Cubic Ni4InSn7 from first principles

Ni4InSn7 was derived from AuSn2 (R-3m) by replacing Au by Ni, then replacing 12.5% of the Sn by In in an ordered pattern.

Method
The geometry is from r2SCAN (our DFT code, 500 eV cutoff) under symmetry constraints. Values from the hybrid HSE06 (our DFT code), PBEsol (our DFT code) and the machine-learned potential MACE-MPA-0 follow a separate relaxation.

Computing times, on virtual CPUs of a shared AMD EPYC server
Method | k-points | One run
r2SCAN (our DFT code) | 5×5×5 | 49 s on 1 CPU
PBEsol (our DFT code) | 5×5×5 | 29 s on 1 CPU
SCAN (VASP) | 5×5×5 | not given
HSE06 (our DFT code) | 5×5×5 | 54 s on 8 CPUs
MACE-MPA-0 | n/a | under 1 s on 1 CPU
One run is the wall time to compute the 12-atom cell from scratch, at fixed geometry with those k-points, plus any analysis of its bands, orbitals and charges, which differs between methods.

The properties listed below are for a state with no moment on Ni. HSE06 tends to make a metal's bands too wide and its moments too large, so a GGA is often nearer to measurement. The density of states is a broadened average over interpolated bands, and can be 20% or more from the value at the Fermi level itself.

Properties
Property | r2SCAN | HSE06 | PBEsol | MACE-MPA-0
Formation energy (eV/atom) | −0.149 | −0.202 | −0.234 | −0.177
Volume per atom (Å³) | 19.94 | 19.86 | 19.70 | 20.70
Bulk modulus (GPa) | n/a | 92 | 95 | 74
Density of states within 0.4 eV of E_F (states/eV per atom) | 0.39 | 0.34 | 0.41 | n/a
Shear modulus (GPa) | n/a | 44 | n/a | 29
Debye temperature from elasticity (K) | n/a | 285 | n/a | 234

It has no band gap in r2SCAN, and the states at the Fermi level are mainly Ni d and Sn p. It has none in HSE06 either.

Stability
At 0 K, r2SCAN finds no imaginary vibration at the zone centre.

Structure
data_Ni4InSn7
_symmetry_space_group_name_H-M 'P-43m'
_symmetry_Int_Tables_number 215
_cell_length_a 6.209
_cell_length_b 6.209
_cell_length_c 6.209
_cell_angle_alpha 90
_cell_angle_beta 90
_cell_angle_gamma 90
loop_
_atom_site_label
_atom_site_fract_x
_atom_site_fract_y
_atom_site_fract_z
In1 0 0 0
Sn1 0 0.5 0.5
Sn2 0.5 0.5 0.5
Sn3 0 0 0.5
Ni1 0.2523 0.2523 0.7477